Relaxed structures: YbAl3

Films of YbAl3 were cut with (111) or (311) faces. Each has the bulk's composition, and bare surfaces. The in-plane lattice was held at the bulk's, and all atoms relaxed.

YbAl3 (Pm-3m), relaxed in r2SCAN:
{"group": "Pm-3m", "cell": {"a": 4.197}, "sites": [["Al", "3c", 0, 0.5, 0.5], ["Yb", "1a", 0, 0, 0]]}

YbAl3 (Pm-3m), relaxed in PBEsol:
{"group": "Pm-3m", "cell": {"a": 4.179}, "sites": [["Al", "3c", 0, 0.5, 0.5], ["Yb", "1a", 0, 0, 0]]}

The (111) surface of YbAl3 (Pm-3m), 9.7 Å film, relaxed in r2SCAN:
16
Lattice="5.9358 0 0 -2.9679 5.1405 0 0 0 20.2378" pbc="T T F"
Yb 2.968 1.714 6.272
Al 0 1.609 6.545
Al -1.574 4.336 6.545
Al 1.574 4.336 6.545
Al 1.482 0.856 8.852
Al 4.453 0.856 8.852
Yb 0 3.427 8.928
Al 2.968 3.429 8.852
Yb 0 0 11.31
Al -1.482 2.571 11.386
Al 1.482 2.571 11.386
Al 0 5.139 11.386
Al 0 1.818 13.693
Al -1.394 4.232 13.693
Al 1.394 4.232 13.693
Yb 2.968 1.714 13.966

The (111) surface of YbAl3 (Pm-3m), 9.7 Å film, relaxed in PBEsol:
16
Lattice="5.9097 0 0 -2.9548 5.1179 0 0 0 20.2378" pbc="T T F"
Yb 2.955 1.706 6.29
Al 0 1.621 6.558
Al -1.551 4.308 6.558
Al 1.551 4.308 6.558
Al 1.483 0.856 8.866
Al 4.426 0.856 8.866
Yb 0 3.412 8.939
Al 2.955 3.405 8.866
Yb 0 0 11.298
Al 2.955 0.007 11.372
Al 1.483 2.556 11.372
Al 4.426 2.556 11.372
Al 0 1.791 13.68
Al -1.403 4.222 13.68
Al 1.403 4.222 13.68
Yb 2.955 1.706 13.948

The (311) surface of YbAl3 (Pm-3m), 7.6 Å film, relaxed in r2SCAN:
24
Lattice="5.9358 0 0 -2.9679 9.8434 0 0 0 19.2997" pbc="T T F"
Yb 0 7.074 6.29
Al 1.63 1.658 6.429
Al 4.306 1.658 6.429
Al 2.968 7.326 6.621
Yb 2.968 4.37 7.4
Al -1.514 9.25 7.862
Al 1.514 9.25 7.862
Al 0 4.7 8.163
Yb 0 1.85 8.818
Al 2.968 1.737 9.003
Al -1.606 6.735 9.016
Al 1.606 6.735 9.016
Al 1.606 4.003 10.284
Al 4.33 4.003 10.284
Al 2.968 9.001 10.296
Yb 0 8.888 10.482
Al 0 6.038 11.137
Al 1.514 1.488 11.438
Al 4.422 1.488 11.438
Yb 2.968 6.368 11.9
Al 2.968 3.412 12.679
Al -1.63 9.08 12.871
Al 1.63 9.08 12.871
Yb 0 3.664 13.01

The (311) surface of YbAl3 (Pm-3m), 7.6 Å film, relaxed in PBEsol:
24
Lattice="5.9097 0 0 -2.9548 9.8001 0 0 0 19.2997" pbc="T T F"
Yb 0 6.979 6.28
Al 1.599 1.853 6.558
Al 4.311 1.853 6.558
Al 2.955 7.292 6.62
Yb 2.955 4.424 7.478
Al -1.467 9.238 7.771
Al 1.467 9.238 7.771
Al 0 4.536 8.017
Yb 0 1.785 8.923
Al -1.538 6.672 9.007
Al 1.538 6.672 9.007
Al 2.955 1.805 9.098
Al 2.955 8.886 10.202
Al 1.538 4.019 10.293
Al 4.371 4.019 10.293
Yb 0 8.906 10.376
Al 0 6.155 11.282
Al 1.467 1.453 11.529
Al 4.443 1.453 11.529
Yb 2.955 6.267 11.822
Al 2.955 3.399 12.68
Al -1.599 8.838 12.741
Al 1.599 8.838 12.741
Yb 0 3.712 13.02
